Relaxed structures: BaMg2S3

Films of BaMg2S3 with (010) faces were cut to different thicknesses. Each has the bulk's composition, and bare surfaces. Indices refer to the conventional cell of the ordered crystal (Immm). The in-plane lattice was held at the bulk's, and all atoms relaxed.

The (010) surface of BaMg2S3 (Immm), 5.2 Å film, relaxed in HSE06:
12
Lattice="4.0916 0 0 0 12.9792 0 0 0 15.5833" pbc="T T F"
S 0 3.832 6.315
S 0 9.147 6.315
S 2.046 0 6.646
Mg 2.046 2.441 6.728
Ba 2.046 6.49 6.692
Mg 2.046 10.538 6.728
Ba 0 0 8.891
Mg 0 4.049 8.855
S 0 6.49 8.938
Mg 0 8.931 8.855
S 2.046 2.657 9.268
S 2.046 10.322 9.268

The (010) surface of BaMg2S3 (Immm), 5.2 Å film, relaxed in PBEsol:
12
Lattice="4.0399 0 0 0 12.9604 0 0 0 15.5833" pbc="T T F"
S 0 3.866 6.318
S 0 9.094 6.318
S 2.02 0 6.638
Mg 2.02 2.444 6.725
Ba 2.02 6.48 6.707
Mg 2.02 10.516 6.725
Ba 0 0 8.877
Mg 0 4.036 8.858
S 0 6.48 8.945
Mg 0 8.924 8.858
S 2.02 2.614 9.265
S 2.02 10.346 9.265

The (010) surface of BaMg2S3 (Immm), 5.2 Å film, relaxed in r2SCAN:
12
Lattice="4.1016 0 0 0 12.9887 0 0 0 15.5833" pbc="T T F"
S 0 3.829 6.314
S 0 9.159 6.314
S 2.051 0 6.641
Mg 2.051 2.441 6.725
Ba 2.051 6.494 6.681
Mg 2.051 10.547 6.725
Ba 0 0 8.902
Mg 0 4.053 8.858
S 0 6.494 8.942
Mg 0 8.936 8.858
S 2.051 2.665 9.269
S 2.051 10.324 9.269

The (010) surface of BaMg2S3 (Immm), 7.7 Å film, relaxed in HSE06:
18
Lattice="4.0916 0 0 0 12.9792 0 0 0 18.1666" pbc="T T F"
S 0 3.937 6.348
S 0 9.043 6.348
S 2.046 0 6.608
Mg 2.046 2.422 6.577
Mg 2.046 10.558 6.577
Ba 2.046 6.49 6.668
Ba 0 0 9.083
S 2.046 2.693 9.083
Mg 0 4.007 9.083
S 0 6.49 9.083
Mg 0 8.972 9.083
S 2.046 10.286 9.083
Ba 2.046 6.49 11.499
S 2.046 0 11.558
Mg 2.046 2.422 11.59
Mg 2.046 10.558 11.59
S 0 3.937 11.819
S 0 9.043 11.819

The (010) surface of BaMg2S3 (Immm), 7.7 Å film, relaxed in PBEsol:
18
Lattice="4.0399 0 0 0 12.9604 0 0 0 18.1666" pbc="T T F"
S 0 3.963 6.369
S 0 8.997 6.369
S 2.02 0 6.618
Mg 2.02 2.422 6.578
Mg 2.02 10.538 6.578
Ba 2.02 6.48 6.699
Ba 0 0 9.083
S 2.02 2.639 9.083
Mg 0 3.994 9.083
S 0 6.48 9.083
Mg 0 8.966 9.083
S 2.02 10.321 9.083
S 2.02 0 11.548
Ba 2.02 6.48 11.468
Mg 2.02 2.422 11.588
Mg 2.02 10.538 11.588
S 0 3.963 11.798
S 0 8.997 11.798

The (010) surface of BaMg2S3 (Immm), 7.7 Å film, relaxed in r2SCAN:
18
Lattice="4.1016 0 0 0 12.9887 0 0 0 18.1666" pbc="T T F"
S 0 3.933 6.342
S 0 9.056 6.342
S 2.051 0 6.596
Mg 2.051 2.423 6.573
Mg 2.051 10.566 6.573
Ba 2.051 6.494 6.655
Ba 0 0 9.083
S 2.051 2.698 9.083
Mg 0 4.011 9.083
S 0 6.494 9.083
Mg 0 8.978 9.083
S 2.051 10.291 9.083
Ba 2.051 6.494 11.511
S 2.051 0 11.57
Mg 2.051 2.423 11.593
Mg 2.051 10.566 11.593
S 0 3.933 11.824
S 0 9.056 11.824

The (010) surface of BaMg2S3 (Immm), 10.3 Å film, relaxed in HSE06:
24
Lattice="4.0916 0 0 0 12.9792 0 0 0 20.7499" pbc="T T F"
S 0 3.909 6.332
S 0 9.07 6.332
S 2.046 0 6.569
Mg 2.046 2.427 6.589
Mg 2.046 10.552 6.589
Ba 2.046 6.49 6.713
Ba 0 0 8.959
Mg 0 4.003 8.981
Mg 0 8.977 8.981
S 2.046 2.619 9.102
S 0 6.49 9.061
S 2.046 10.36 9.102
S 0 3.87 11.648
S 0 9.109 11.648
S 2.046 0 11.689
Mg 2.046 2.487 11.769
Ba 2.046 6.49 11.791
Mg 2.046 10.492 11.769
Ba 0 0 14.037
Mg 0 4.063 14.161
S 0 6.49 14.181
Mg 0 8.917 14.161
S 2.046 2.58 14.418
S 2.046 10.399 14.418

The (010) surface of BaMg2S3 (Immm), 10.3 Å film, relaxed in PBEsol:
24
Lattice="4.0399 0 0 0 12.9604 0 0 0 20.7499" pbc="T T F"
S 0 3.937 6.357
S 0 9.024 6.357
S 2.02 0 6.595
Mg 2.02 2.428 6.603
Mg 2.02 10.533 6.603
Ba 2.02 6.48 6.753
Ba 0 0 8.975
Mg 0 3.994 8.99
Mg 0 8.966 8.99
S 2.02 2.577 9.115
S 0 6.48 9.08
S 2.02 10.384 9.115
S 0 3.904 11.635
S 0 9.057 11.635
S 2.02 0 11.67
Mg 2.02 2.486 11.76
Ba 2.02 6.48 11.775
Mg 2.02 10.474 11.76
Ba 0 0 13.997
Mg 0 4.052 14.146
Mg 0 8.908 14.146
S 0 6.48 14.155
S 2.02 2.544 14.393
S 2.02 10.417 14.393

The (010) surface of BaMg2S3 (Immm), 10.3 Å film, relaxed in r2SCAN:
24
Lattice="4.1016 0 0 0 12.9887 0 0 0 20.7499" pbc="T T F"
S 0 3.907 6.327
S 0 9.081 6.327
S 2.051 0 6.556
Mg 2.051 2.428 6.582
Mg 2.051 10.561 6.582
Ba 2.051 6.494 6.696
Ba 0 0 8.961
Mg 0 4.007 8.984
Mg 0 8.982 8.984
S 2.051 2.626 9.098
S 0 6.494 9.062
S 2.051 10.363 9.098
S 2.051 0 11.688
S 0 3.868 11.652
S 0 9.121 11.652
Mg 2.051 2.488 11.766
Ba 2.051 6.494 11.788
Mg 2.051 10.501 11.766
Ba 0 0 14.054
Mg 0 4.066 14.167
S 0 6.494 14.194
Mg 0 8.922 14.167
S 2.051 2.587 14.423
S 2.051 10.402 14.423

The (010) surface of BaMg2S3 (Immm), 12.9 Å film, relaxed in HSE06:
30
Lattice="4.0916 0 0 0 12.9792 0 0 0 23.3332" pbc="T T F"
S 0 3.915 6.321
S 0 9.064 6.321
S 2.046 0 6.592
Mg 2.046 2.421 6.573
Mg 2.046 10.558 6.573
Ba 2.046 6.49 6.68
Ba 0 0 9.021
Mg 0 4.009 8.99
S 0 6.49 9.045
Mg 0 8.97 8.99
S 2.046 2.643 9.082
S 2.046 10.336 9.082
S 2.046 0 11.667
Mg 2.046 2.477 11.667
S 0 3.94 11.667
Ba 2.046 6.49 11.667
S 0 9.04 11.667
Mg 2.046 10.502 11.667
Ba 0 0 14.313
S 2.046 2.643 14.252
Mg 0 4.009 14.344
S 0 6.49 14.288
Mg 0 8.97 14.344
S 2.046 10.336 14.252
S 2.046 0 16.741
Ba 2.046 6.49 16.654
Mg 2.046 2.421 16.761
Mg 2.046 10.558 16.761
S 0 3.915 17.012
S 0 9.064 17.012

The (010) surface of BaMg2S3 (Immm), 12.9 Å film, relaxed in PBEsol:
30
Lattice="4.0399 0 0 0 12.9604 0 0 0 23.3332" pbc="T T F"
S 0 3.944 6.355
S 0 9.016 6.355
S 2.02 0 6.627
Mg 2.02 2.423 6.592
Mg 2.02 10.538 6.592
Ba 2.02 6.48 6.733
Ba 0 0 9.046
Mg 0 4 9.008
Mg 0 8.96 9.008
S 2.02 2.6 9.098
S 0 6.48 9.078
S 2.02 10.361 9.098
S 2.02 0 11.667
Mg 2.02 2.471 11.667
S 0 3.963 11.667
Ba 2.02 6.48 11.667
S 0 8.998 11.667
Mg 2.02 10.489 11.667
S 2.02 2.6 14.235
S 2.02 10.361 14.235
Ba 0 0 14.287
Mg 0 4 14.325
S 0 6.48 14.255
Mg 0 8.96 14.325
Ba 2.02 6.48 16.6
S 2.02 0 16.706
Mg 2.02 2.423 16.741
Mg 2.02 10.538 16.741
S 0 3.944 16.978
S 0 9.016 16.978

The (010) surface of BaMg2S3 (Immm), 12.9 Å film, relaxed in r2SCAN:
30
Lattice="4.1016 0 0 0 12.9887 0 0 0 23.3332" pbc="T T F"
S 0 3.913 6.312
S 0 9.076 6.312
S 2.051 0 6.573
Mg 2.051 2.423 6.564
Mg 2.051 10.566 6.564
Ba 2.051 6.494 6.66
Ba 0 0 9.015
Mg 0 4.012 8.988
S 0 6.494 9.042
Mg 0 8.977 8.988
S 2.051 2.649 9.076
S 2.051 10.34 9.076
S 2.051 0 11.667
Mg 2.051 2.478 11.667
S 0 3.935 11.667
Ba 2.051 6.494 11.667
S 0 9.053 11.667
Mg 2.051 10.511 11.667
Ba 0 0 14.318
S 2.051 2.649 14.257
Mg 0 4.012 14.345
S 0 6.494 14.292
Mg 0 8.977 14.345
S 2.051 10.34 14.257
Ba 2.051 6.494 16.673
S 2.051 0 16.76
Mg 2.051 2.423 16.769
Mg 2.051 10.566 16.769
S 0 3.913 17.021
S 0 9.076 17.021
